OsPd5 (Cmmm)

OsPd5 was built from FePt5 (Cmmm) by replacing Fe by Os, then replacing Pt by Pd.

Method
The DFT code relaxed the cell in r2SCAN, with the DFT code's soft PAW datasets, plane waves to 500 eV, Gaussian smearing of 0.1 eV. A copy was also relaxed with the hybrid HSE06, PBEsol and the machine-learned potential MACE-MPA-0.

Computing times, on virtual CPUs of a shared AMD EPYC server
Method | k-points | One run
r2SCAN | 9×9×9 | 73 s on 1 CPU
PBEsol | 9×9×9 | 49 s on 1 CPU
r2SCAN+rVV10 | 9×9×9 | 56 s on 1 CPU
HSE06 | 7×7×7 | 1.8 min on 4 CPUs
MACE-MPA-0 | n/a | under 1 s on 1 CPU
One run is the wall time to compute the 6-atom cell from scratch, at fixed geometry with those k-points, plus any analysis of its bands, orbitals and charges, which differs between methods.

HSE06 tends to make a metal's bands too wide and its moments too large, so a GGA is often nearer to measurement. The density of states is a broadened average over interpolated bands, and can be 20% or more from the value at the Fermi level itself.

Structure
{"space_group": "Cmmm (No. 65)", "abc_angstrom": [3.898, 11.676, 3.873], "angles": [90, 90, 90], "sites": [["Os", "2a", 0, 0, 0], ["Pd", "2c", 0, 0.5, 0.5], ["Pd", "4i", 0, 0.339, 0], ["Pd", "4j", 0, 0.1628, 0.5]]}

Properties
Property | r2SCAN | HSE06 | PBEsol | MACE-MPA-0
Formation energy (eV/atom) | 0.181 | 0.186 | 0.153 | 0.168
Volume per atom (Å³) | 14.69 | 14.61 | 14.38 | 15.09
Bulk modulus (GPa) | n/a | 210 | 235 | 182
Density of states at E_F (states/eV per atom) | 1.13 | 0.76 | 1.20 | n/a
Shear modulus (GPa) | n/a | 92 | 95 | 72
Debye temperature from elasticity (K) | n/a | 352 | 359 | 315
Highest phonon at Γ (cm⁻¹) | 224 | 230 | 231 | 189

It has no band gap in r2SCAN, and the states at the Fermi level are mainly Pd d and Os d. It has none in HSE06 either.

Stability
At 0 K, r2SCAN finds no imaginary vibration at the zone centre. In r2SCAN it is unstable against its elements.